Computed properties of Al5Zn (P-6m2)

Al5Zn was built from Mg5Zn (P-6m2) by replacing Mg by Al.

r2SCAN: meta-GGA DFT (our DFT code), gave the structure
HSE06: hybrid DFT (our DFT code), relaxed for itself

Computing times, on virtual CPUs of a shared AMD EPYC server
Method | k-points | One run
r2SCAN (our DFT code) | 15×15×3 | 33 s on 1 CPU
mBEEF (VASP) | 15×15×3 | not given
LAK (VASP) | 15×15×3 | not given
HSE06 (our DFT code) | 12×12×3 | 51 s on 2 CPUs
One run is the wall time to compute the 6-atom cell from scratch, at fixed geometry with those k-points, plus any analysis of its bands, orbitals and charges, which differs between methods.

The plasma energy is the unscreened one, from the bands' slopes on the Fermi surface, which was sampled on a fine grid of its own, and not on the k-mesh. It is not the plasmon's energy, which is shifted by transitions between bands. Among metals that have been measured, Drude fits to optical data mostly come within 10% of such values for simple and noble metals. They are up to about 40% lower for transition metals and their compounds, and lower still for strongly correlated ones. The mean over directions is a root mean square. The resistivity is only the part that phonons cause in a perfect, ordered crystal, by the Boltzmann equation with harmonic phonons and no thermal expansion. In tests, half of 74 compounds measured 1.1 to 2 times r2SCAN's value, or 1.2 to 2.1 times PBEsol's, in part from their defects. A quarter measured more, carbides often several times as much, and a few about a third less than was computed. The mean over directions is the inverse of the mean conductivity, and is near a polycrystal's value. HSE06 tends to make a metal's bands too wide and its moments too large, so a GGA is often nearer to measurement.

The crystal is hexagonal (P-6m2). Its primitive cell in JSON:
{"lattice_angstrom": [[2.8053, 0.0, 0.0], [-1.4027, 2.4295, 0.0], [0.0, 0.0, 13.9121]], "species": ["Al", "Al", "Al", "Al", "Al", "Zn"], "fractional": [[0.0, 0.0, 0.0], [0.0, 0.0, 0.3374], [0.0, 0.0, 0.6626], [0.3333, 0.6667, 0.1687], [0.3333, 0.6667, 0.8313], [0.3333, 0.6667, 0.5]]}

At 0 K, r2SCAN finds no imaginary vibration in a supercell of 300 atoms. In r2SCAN it is unstable against its elements.

Property | r2SCAN | HSE06
Formation energy (eV/atom) | 0.048 | 0.053
Volume per atom (Å³) | 15.80 | 16.31
Resistivity from phonons at 300 K (mean over directions), in μΩ cm | 4.48 | n/a
Drude plasma energy (mean over directions), in eV | 10.00 | n/a

It has no band gap in r2SCAN, and the states at the Fermi level are mainly Al p and Al s. It has none in HSE06 either.